Relaxed structures: TiNbCo4

One point defect at a time was put into TiNbCo4: Ti vacancy; Nb vacancy; Co-on-Nb antisite. The perfect cell has 24 atoms. Its lattice was held, and the atoms relaxed.

A neutral Ti vacancy in TiNbCo4 (F-43m), 24-atom cell, relaxed in PBEsol:
{"group": "P-43m", "cell": {"a": 6.6}, "sites": [["Co", "4e", 0.376, 0.376, 0.376], ["Co", "12i", 0.1281, 0.1281, 0.3769], ["Nb", "4e", 0.2287, 0.2287, 0.7713], ["Ti", "3c", 0, 0.5, 0.5]]}

A neutral Nb vacancy in TiNbCo4 (F-43m), 24-atom cell, relaxed in PBEsol:
{"group": "P-43m", "cell": {"a": 6.6}, "sites": [["Co", "4e", 0.1229, 0.1229, 0.1229], ["Co", "12i", 0.1197, 0.3712, 0.3712], ["Nb", "3d", 0, 0, 0.5], ["Ti", "4e", 0.2805, 0.2805, 0.7195]]}
